Relaxed structures: HfNb2TiO8

In HfNb2TiO8, a fraction x of the Nb atoms was replaced by Ta. Every composition used one cell of 12 atoms with 2 of these sites, and the atoms and the lattice relaxed.

HfNb2TiO8 (Cmm2), spin-polarized, relaxed in PBE (Quantum ESPRESSO):
{"group": "Cmm2", "cell": {"a": 6.797, "b": 6.805, "c": 6.2}, "sites": [["Hf", "2b", 0, 0.5, 0.5014], ["Nb", "2a", 0, 0, 0.2463], ["Nb", "2b", 0, 0.5, 0.9938], ["O", "4d", 0.1993, 0.5, 0.2428], ["O", "4d", 0.2008, 0.5, 0.757], ["O", "4e", 0, 0.192, 0.5], ["O", "4e", 0, 0.1989, 0.0033], ["Ti", "2a", 0, 0, 0.7521]]}

HfNb2TiO8 (Cmm2), spin-polarized, relaxed in optB88-vdW+U (VASP):
{"group": "Cmm2", "cell": {"a": 6.798, "b": 6.813, "c": 6.341}, "sites": [["Hf", "2b", 0, 0.5, 0.5029], ["Nb", "2a", 0, 0, 0.249], ["Nb", "2b", 0, 0.5, 0.9982], ["O", "4d", 0.1968, 0.5, 0.2449], ["O", "4d", 0.1975, 0.5, 0.7533], ["O", "4e", 0, 0.1956, 0.4887], ["O", "4e", 0, 0.1998, 0.0128], ["Ti", "2a", 0, 0, 0.7504]]}

HfTaNbTiO8 (Cmm2), spin-polarized, relaxed in optB88-vdW+U (VASP):
{"group": "Cmm2", "cell": {"a": 6.795, "b": 6.8, "c": 6.327}, "sites": [["Hf", "2b", 0, 0.5, 0.4974], ["Nb", "2a", 0, 0, 0.7514], ["O", "4d", 0.1961, 0, 0.5091], ["O", "4d", 0.2033, 0, 0.99], ["O", "4e", 0, 0.3051, 0.2415], ["O", "4e", 0, 0.3073, 0.7602], ["Ta", "2b", 0, 0.5, 0.0008], ["Ti", "2a", 0, 0, 0.2489]]}

HfTa2TiO8 (Cmm2), spin-polarized, relaxed in PBE (Quantum ESPRESSO):
{"group": "Cmm2", "cell": {"a": 6.802, "b": 6.813, "c": 6.228}, "sites": [["Hf", "2b", 0, 0.5, 0.5009], ["O", "4d", 0.1991, 0.5, 0.7586], ["O", "4d", 0.2003, 0.5, 0.2411], ["O", "4e", 0, 0.1932, 0.4915], ["O", "4e", 0, 0.2034, 0.0123], ["Ta", "2a", 0, 0, 0.247], ["Ta", "2b", 0, 0.5, 0.992], ["Ti", "2a", 0, 0, 0.7531]]}

HfTa2TiO8 (Cmm2), spin-polarized, relaxed in optB88-vdW+U (VASP):
{"group": "Cmm2", "cell": {"a": 6.779, "b": 6.786, "c": 6.31}, "sites": [["Hf", "2b", 0, 0.5, 0.5027], ["O", "4d", 0.1968, 0.5, 0.757], ["O", "4d", 0.1993, 0.5, 0.2416], ["O", "4e", 0, 0.195, 0.4857], ["O", "4e", 0, 0.2016, 0.0152], ["Ta", "2a", 0, 0, 0.2495], ["Ta", "2b", 0, 0.5, 0.9974], ["Ti", "2a", 0, 0, 0.7513]]}
